Relaxed structures: La2Ni4GeP3

In La2Ni4GeP3, one P atom in 9 (site 3 of 3) was replaced by As, Se or Sb. All runs used one cell of 30 atoms, in which the atoms and the lattice relaxed.

La2Ni4GeP3 (Cmm2), relaxed in r2SCAN:
{"group": "Cmm2", "cell": {"a": 5.705, "b": 5.708, "c": 9.779}, "sites": [["Ge", "2a", 0, 0, 0.6276], ["La", "2a", 0, 0, 0.0005], ["La", "2b", 0, 0.5, 0.4889], ["Ni", "4c", 0.25, 0.25, 0.2441], ["Ni", "4c", 0.25, 0.25, 0.7544], ["P", "2a", 0, 0, 0.3598], ["P", "2b", 0, 0.5, 0.134], ["P", "2b", 0, 0.5, 0.8576]]}

La2Ni4GeP3 (Cmm2), relaxed in PBEsol:
{"group": "Cmm2", "cell": {"a": 5.649, "b": 5.653, "c": 9.638}, "sites": [["Ge", "2a", 0, 0, 0.6255], ["La", "2a", 0, 0, 0.0001], ["La", "2b", 0, 0.5, 0.4889], ["Ni", "4c", 0.25, 0.25, 0.2427], ["Ni", "4c", 0.25, 0.25, 0.7561], ["P", "2a", 0, 0, 0.3609], ["P", "2b", 0, 0.5, 0.1276], ["P", "2b", 0, 0.5, 0.8648]]}

La2Ni4GeP3 (Cmm2), relaxed in HSE06:
{"group": "Cmm2", "cell": {"a": 5.715, "b": 5.721, "c": 9.569}, "sites": [["Ge", "2a", 0, 0, 0.627], ["La", "2a", 0, 0, 0.0013], ["La", "2b", 0, 0.5, 0.4875], ["Ni", "4c", 0.25, 0.25, 0.2422], ["Ni", "4c", 0.25, 0.25, 0.7564], ["P", "2a", 0, 0, 0.3609], ["P", "2b", 0, 0.5, 0.1281], ["P", "2b", 0, 0.5, 0.8633]]}

As substituting for P (site 3 of 3) in La2Ni4GeP3 (Cmm2), 1 in 9, relaxed in r2SCAN:
{"group": "Cmm2", "cell": {"a": 5.735, "b": 17.181, "c": 9.777}, "sites": [["As", "2a", 0, 0, 0.145], ["Ge", "2b", 0, 0.5, 0.3686], ["Ge", "4e", 0, 0.1675, 0.3741], ["La", "2a", 0, 0, 0.511], ["La", "2b", 0, 0.5, 0.9994], ["La", "4e", 0, 0.1667, 0.9978], ["La", "4e", 0, 0.3336, 0.5123], ["Ni", "4c", 0.25, 0.25, 0.2445], ["Ni", "4c", 0.25, 0.25, 0.7565], ["Ni", "8f", 0.2365, 0.4096, 0.2499], ["Ni", "8f", 0.2498, 0.0837, 0.7552], ["P", "2a", 0, 0, 0.861], ["P", "2b", 0, 0.5, 0.6406], ["P", "4e", 0, 0.167, 0.6403], ["P", "4e", 0, 0.3308, 0.137], ["P", "4e", 0, 0.3334, 0.8665]]}

As substituting for P (site 3 of 3) in La2Ni4GeP3 (Cmm2), 1 in 9, relaxed in PBEsol:
{"group": "Cmm2", "cell": {"a": 5.678, "b": 17.02, "c": 9.65}, "sites": [["As", "2a", 0, 0, 0.1415], ["Ge", "2b", 0, 0.5, 0.371], ["Ge", "4e", 0, 0.1678, 0.3762], ["La", "2a", 0, 0, 0.5111], ["La", "2b", 0, 0.5, 0.0002], ["La", "4e", 0, 0.1666, 0.9981], ["La", "4e", 0, 0.3335, 0.5122], ["Ni", "4c", 0.25, 0.25, 0.2427], ["Ni", "4c", 0.25, 0.25, 0.7575], ["Ni", "8f", 0.2373, 0.4097, 0.2486], ["Ni", "8f", 0.2486, 0.4164, 0.7561], ["P", "2a", 0, 0, 0.8656], ["P", "2b", 0, 0.5, 0.6384], ["P", "4e", 0, 0.1669, 0.6394], ["P", "4e", 0, 0.3309, 0.1307], ["P", "4e", 0, 0.3332, 0.8719]]}

As substituting for P (site 3 of 3) in La2Ni4GeP3 (Cmm2), 1 in 9, relaxed in HSE06:
{"group": "Cmm2", "cell": {"a": 5.747, "b": 17.188, "c": 9.594}, "sites": [["As", "2a", 0, 0, 0.1429], ["Ge", "2b", 0, 0.5, 0.3684], ["Ge", "4e", 0, 0.1675, 0.3754], ["La", "2a", 0, 0, 0.5129], ["La", "2b", 0, 0.5, 0.9991], ["La", "4e", 0, 0.1665, 0.9966], ["La", "4e", 0, 0.3337, 0.5138], ["Ni", "4c", 0.25, 0.25, 0.2424], ["Ni", "4c", 0.25, 0.25, 0.7578], ["Ni", "8f", 0.2365, 0.4085, 0.248], ["Ni", "8f", 0.2495, 0.4163, 0.7569], ["P", "2a", 0, 0, 0.8651], ["P", "2b", 0, 0.5, 0.6391], ["P", "4e", 0, 0.1669, 0.6393], ["P", "4e", 0, 0.3309, 0.1311], ["P", "4e", 0, 0.3332, 0.872]]}

Se substituting for P (site 3 of 3) in La2Ni4GeP3 (Cmm2), 1 in 9, relaxed in r2SCAN:
{"group": "Cmm2", "cell": {"a": 5.694, "b": 17.062, "c": 10.065}, "sites": [["Ge", "2b", 0, 0.5, 0.3732], ["Ge", "4e", 0, 0.1684, 0.3776], ["La", "2a", 0, 0, 0.5107], ["La", "2b", 0, 0.5, 0.9984], ["La", "4e", 0, 0.166, 0.9978], ["La", "4e", 0, 0.3335, 0.5119], ["Ni", "4c", 0.25, 0.25, 0.2486], ["Ni", "4c", 0.25, 0.25, 0.7536], ["Ni", "8f", 0.2331, 0.4081, 0.2583], ["Ni", "8f", 0.2471, 0.4151, 0.748], ["P", "2a", 0, 0, 0.8437], ["P", "2b", 0, 0.5, 0.6372], ["P", "4e", 0, 0.1677, 0.638], ["P", "4e", 0, 0.3308, 0.1448], ["P", "4e", 0, 0.3336, 0.859], ["Se", "2a", 0, 0, 0.1527]]}

Se substituting for P (site 3 of 3) in La2Ni4GeP3 (Cmm2), 1 in 9, relaxed in PBEsol:
{"group": "Cmm2", "cell": {"a": 5.671, "b": 16.993, "c": 9.734}, "sites": [["Ge", "2b", 0, 0.5, 0.3733], ["Ge", "4e", 0, 0.1685, 0.3775], ["La", "2a", 0, 0, 0.5103], ["La", "2b", 0, 0.5, 0.0007], ["La", "4e", 0, 0.1649, 0.9987], ["La", "4e", 0, 0.3333, 0.5116], ["Ni", "4c", 0.25, 0.25, 0.2423], ["Ni", "4c", 0.25, 0.25, 0.7586], ["Ni", "8f", 0.2321, 0.4078, 0.253], ["Ni", "8f", 0.2431, 0.4148, 0.7531], ["P", "2a", 0, 0, 0.8485], ["P", "2b", 0, 0.5, 0.6368], ["P", "4e", 0, 0.1675, 0.6388], ["P", "4e", 0, 0.3303, 0.131], ["P", "4e", 0, 0.3325, 0.8723], ["Se", "2a", 0, 0, 0.1483]]}

Se substituting for P (site 3 of 3) in La2Ni4GeP3 (Cmm2), 1 in 9, relaxed in HSE06:
{"group": "Cmm2", "cell": {"a": 5.761, "b": 17.161, "c": 9.629}, "sites": [["Ge", "2b", 0, 0.5, 0.3712], ["Ge", "4e", 0, 0.1682, 0.3759], ["La", "2a", 0, 0, 0.5099], ["La", "2b", 0, 0.5, 0.0013], ["La", "4e", 0, 0.1647, 0.9977], ["La", "4e", 0, 0.3335, 0.513], ["Ni", "4c", 0.25, 0.25, 0.241], ["Ni", "4c", 0.25, 0.25, 0.7601], ["Ni", "8f", 0.2285, 0.4062, 0.2519], ["Ni", "8f", 0.2427, 0.4158, 0.7556], ["P", "2a", 0, 0, 0.8451], ["P", "2b", 0, 0.5, 0.6371], ["P", "4e", 0, 0.1674, 0.6393], ["P", "4e", 0, 0.3298, 0.1291], ["P", "4e", 0, 0.3322, 0.8742], ["Se", "2a", 0, 0, 0.1481]]}

Sb substituting for P (site 3 of 3) in La2Ni4GeP3 (Cmm2), 1 in 9, relaxed in r2SCAN:
{"group": "Cmm2", "cell": {"a": 5.788, "b": 17.296, "c": 9.787}, "sites": [["Ge", "2b", 0, 0.5, 0.363], ["Ge", "4e", 0, 0.1682, 0.375], ["La", "2a", 0, 0, 0.513], ["La", "2b", 0, 0.5, 0.9957], ["La", "4e", 0, 0.1684, 0.9943], ["La", "4e", 0, 0.3338, 0.5145], ["Ni", "4c", 0.25, 0.25, 0.2437], ["Ni", "4c", 0.25, 0.25, 0.756], ["Ni", "8f", 0.2237, 0.4026, 0.2546], ["Ni", "8f", 0.2481, 0.084, 0.7546], ["P", "2a", 0, 0, 0.8585], ["P", "2b", 0, 0.5, 0.642], ["P", "4e", 0, 0.1673, 0.6407], ["P", "4e", 0, 0.3279, 0.1325], ["P", "4e", 0, 0.3336, 0.8651], ["Sb", "2a", 0, 0, 0.1508]]}

Sb substituting for P (site 3 of 3) in La2Ni4GeP3 (Cmm2), 1 in 9, relaxed in PBEsol:
{"group": "Cmm2", "cell": {"a": 5.731, "b": 17.157, "c": 9.652}, "sites": [["Ge", "2b", 0, 0.5, 0.3659], ["Ge", "4e", 0, 0.1686, 0.377], ["La", "2a", 0, 0, 0.5128], ["La", "2b", 0, 0.5, 0.9971], ["La", "4e", 0, 0.1679, 0.9948], ["La", "4e", 0, 0.3335, 0.5143], ["Ni", "4c", 0.25, 0.25, 0.2415], ["Ni", "4c", 0.25, 0.25, 0.7571], ["Ni", "8f", 0.224, 0.4024, 0.2538], ["Ni", "8f", 0.2486, 0.4161, 0.7551], ["P", "2a", 0, 0, 0.8609], ["P", "2b", 0, 0.5, 0.639], ["P", "4e", 0, 0.1671, 0.6402], ["P", "4e", 0, 0.3282, 0.1262], ["P", "4e", 0, 0.3334, 0.87], ["Sb", "2a", 0, 0, 0.1503]]}

Sb substituting for P (site 3 of 3) in La2Ni4GeP3 (Cmm2), 1 in 9, relaxed in HSE06:
{"group": "Cmm2", "cell": {"a": 5.796, "b": 17.298, "c": 9.62}, "sites": [["Ge", "2b", 0, 0.5, 0.364], ["Ge", "4e", 0, 0.168, 0.3754], ["La", "2a", 0, 0, 0.5159], ["La", "2b", 0, 0.5, 0.9953], ["La", "4e", 0, 0.1678, 0.9931], ["La", "4e", 0, 0.3338, 0.516], ["Ni", "4c", 0.25, 0.25, 0.241], ["Ni", "4c", 0.25, 0.25, 0.7574], ["Ni", "8f", 0.2239, 0.4022, 0.2527], ["Ni", "8f", 0.2492, 0.4159, 0.7561], ["P", "2a", 0, 0, 0.8606], ["P", "2b", 0, 0.5, 0.64], ["P", "4e", 0, 0.1671, 0.6398], ["P", "4e", 0, 0.3286, 0.127], ["P", "4e", 0, 0.3332, 0.871], ["Sb", "2a", 0, 0, 0.151]]}
